Computed properties of Al3P2As (P63mc)

This crystal was modelled from Ga3P2As (P63mc; itself made from GaP by substitution) by replacing Ga by Al.

The geometry is from r2SCAN (our DFT code, 500 eV cutoff) under symmetry constraints. Single-point runs followed with the hybrid HSE06 (VASP).

Computing times, on virtual CPUs of a shared AMD EPYC server
Method | k-points | One run
r2SCAN (our DFT code) | 7×7×1 | 24 s on 1 CPU
TM (VASP) | 7×7×1 | not given
r2SCAN+D3(BJ) (GPAW) | 7×7×1 | not given
RS-DDH (VASP) | 4×4×1 | not given
HSE06 (VASP) | 4×4×1 | not given
HSE06+BSE (VASP) | 10×10×2 | not given
One run is the wall time to compute the 12-atom cell from scratch, at fixed geometry with those k-points, plus any analysis of its bands, orbitals and charges, which differs between methods. One run of RS-DDH (VASP) leaves out the run for its permittivity. Semilocal runs correct the energies, forces and stresses of HSE06 (VASP) for a coarse k-mesh, and a single run's time leaves them out. The time of a method with +BSE in its name includes its semilocal bands and screening, but not the run whose gap it borrows.

The formation energy's elemental references include orthorhombic P. For the thermal conductivity, force constants were fitted to randomly displaced supercells, with k-meshes of their own, for the phonons' Boltzmann equation with three-phonon, four-phonon and isotope scattering. The crystal is perfect, ordered and at its 0 K volume, and conduction and scattering by electrons are left out. With r2SCAN or PBEsol, half of about 90 measured crystals came within a fifth and nine in ten within a factor of 2, not counting the softest and most anharmonic, for which no value is given. A random alloy can conduct several times less than an ordered one, and tens of times less if its masses differ widely. A learned potential lacks long-range dipole forces, and is typically 10 to 25% from DFT. The HSE06 k-mesh is coarse, which can put its gap about 0.05 eV off.

The crystal is hexagonal (P63mc). Its primitive cell in POSCAR format:
Al3P2As
1.0
3.9119 0 0
-1.9559 3.3878 0
0 0 19.2977
P Al As
4 6 2
Direct
0.6667 0.3333 0.2931
0.3333 0.6667 0.4568
0.6667 0.3333 0.9568
0.3333 0.6667 0.7931
0.6667 0.3333 0.1697
0.3333 0.6667 0.9968
0.6667 0.3333 0.4968
0.3333 0.6667 0.3333
0.6667 0.3333 0.8333
0.3333 0.6667 0.6697
0.3333 0.6667 0.1243
0.6667 0.3333 0.6243

Band gap (eV): r2SCAN gives 2.02, HSE06 gives 2.39
Formation energy (eV/atom): r2SCAN gives −0.696
Volume per atom (Å³): r2SCAN gives 21.31
Mean lattice thermal conductivity at 300 K (W/(m K)): r2SCAN gives 55.4

In r2SCAN the gap is indirect; the valence edge is mainly As p and P p; the conduction edge is mainly Al p and Al s. Local-orbital vdW-DF2 in the program SIESTA disagrees on the volume per atom, giving 23.03 Å³. PBEsol in our DFT code disagrees on the mean lattice thermal conductivity at 300 K, giving 41.0 W/(m K). Excitons were added by the Bethe-Salpeter equation (HSE06+BSE, in VASP), on r2SCAN bands moved rigidly to the gap of HSE06. The equation's k-mesh and limited bands can put its refractive index 5% off, or 10% near the absorption edge. HSE06's gap is often 1 to 3 eV too narrow in a wide-gap crystal, and about 1 eV in a thin film, which puts the excitons too low by as much, and an index up to 15% too high. In HSE06+BSE, the mean refractive index at 589 nm is 3.15.

At 0 K, r2SCAN finds no imaginary vibration at the zone centre.